Pb5ZnS4Se2 (Amm2)

This crystal was derived from Pb5CdS4Se2 (Amm2; itself made from PbS by substitution) by replacing Cd by Zn.

Method
VASP relaxed the cell in rev-vdW-DF2, with PBE PAW potentials (S, Zn, Se, Pb_d), a 450 eV cutoff, Gaussian smearing of 0.1 eV.

Computing times, on virtual CPUs of a shared server
Method | k-points | One run
rev-vdW-DF2 (VASP) | 7×7×7 | 3.5 min on 16 CPUs
One run is the wall time to compute the 12-atom cell from scratch, at fixed geometry with those k-points, plus any analysis of its bands, orbitals and charges, which differs between methods.

A machine-learned potential finds that this structure, once disturbed, distorts and gains at least 118 meV per atom. The density of states is a broadened average over interpolated bands, and can be 20% or more from the value at the Fermi level itself. The formation energy's elemental references include the S8 molecule.

Structure
The crystal is orthorhombic (Amm2). Its primitive cell in POSCAR format:
Pb5ZnS4Se2
1.0
0 -4.118 0
4.3064 0 0
0 2.059 17.5275
S Se Zn Pb
4 2 1 5
Direct
0.4569 0 0.9137
0.119 0 0.238
0.884 0.5 0.768
0.7886 0 0.5771
0.5424 0.5 0.0849
0.2136 0.5 0.4271
0.9491 0.5 0.8982
0.6234 0.5 0.2468
0.3798 0 0.7596
0.294 0.5 0.588
0.0394 0 0.0788
0.7098 0 0.4196

Properties
Method | Formation energy (eV/atom) | Volume per atom (Å³) | Density of states within 0.4 eV of E_F (states/eV per atom)
rev-vdW-DF2 | −0.488 | 25.90 | 0.12

It has no band gap in rev-vdW-DF2, and the states at the Fermi level are mainly S p, Se p and Zn s.